Tetragonal SrCaSF2 from first principles

This crystal was derived from Ca2SeF2 (I4/mmm) by replacing Se by S, then making a 2 + 2 superlattice of Ca and Sr (001) planes (on the ordered crystal's own axes).

The geometry is from r2SCAN (our DFT code, 500 eV cutoff) under symmetry constraints. Single-point runs followed with the hybrid HSE06 (our DFT code). Values from PBEsol (our DFT code) follow a separate relaxation.

Computing times, on virtual CPUs of a shared Intel Xeon server
Method | k-points | One run
r2SCAN (our DFT code) | 6×6×2 | 46 s on 1 CPU
PBEsol (our DFT code) | 6×6×2 | 24 s on 1 CPU
r2SCAN+D4 (our DFT code) | 6×6×2 | 29 s on 1 CPU
M05-2X (VASP) | 4×4×1 | not given
HSE06 (our DFT code) | 4×4×1 | 48 s on 1 CPU
HSE06+BSE (VASP) | 7×7×2 | not given
One run is the wall time to compute the 10-atom cell from scratch, at fixed geometry with those k-points, plus any analysis of its bands, orbitals and charges, which differs between methods. The time of a method with +BSE in its name includes its semilocal bands and screening, but not the run whose gap it borrows.

A machine-learned potential finds that this structure, once disturbed, distorts and gains at least 33 meV per atom. The formation energy's elemental references include the S8 molecule.

The crystal is tetragonal, P4/mmm (No. 123), with a = 3.795 Å, c = 12.454 Å. Its sites are F 4i (0, 1/2, 0.2398); Sr 2g (0, 0, 0.3609); Ca 2h (1/2, 1/2, 0.1331); S 1a (0, 0, 0), 1d (1/2, 1/2, 1/2).

At 0 K, r2SCAN finds no imaginary vibration at the zone centre, though PBEsol finds it unstable against strain.

Band gap (eV): r2SCAN gives 3.45, HSE06 gives 4.03, PBEsol gives 2.93
Formation energy (eV/atom): r2SCAN gives −3.432, PBEsol gives −3.154
Volume per atom (Å³): r2SCAN gives 17.94, PBEsol gives 17.53
Mean static permittivity: r2SCAN gives 18.6, PBEsol gives 20.2
Harmonic-mean electron mass (m_e): r2SCAN gives 0.699, PBEsol gives 0.628
Harmonic-mean hole mass (m_e): r2SCAN gives 0.95, PBEsol gives 0.92

In r2SCAN the gap is indirect; the valence edge is mainly S p; the conduction edge is mainly Sr d and Ca d. M05-2X typically makes a semiconductor's gap 2.1 eV too wide. The hybrid M05-2X in the program VASP disagrees on the band gap, giving 6.40 eV. Excitons were added by the Bethe-Salpeter equation (HSE06+BSE, in VASP), on PBEsol bands moved rigidly to the gap of HSE06. The equation's k-mesh and limited bands can put its refractive index 5% off, or 10% near the absorption edge. HSE06's gap is often 1 to 3 eV too narrow in a wide-gap crystal, and about 1 eV in a thin film, which puts the excitons too low by as much, and an index up to 15% too high. In HSE06+BSE, the mean refractive index at 589 nm is 2.12.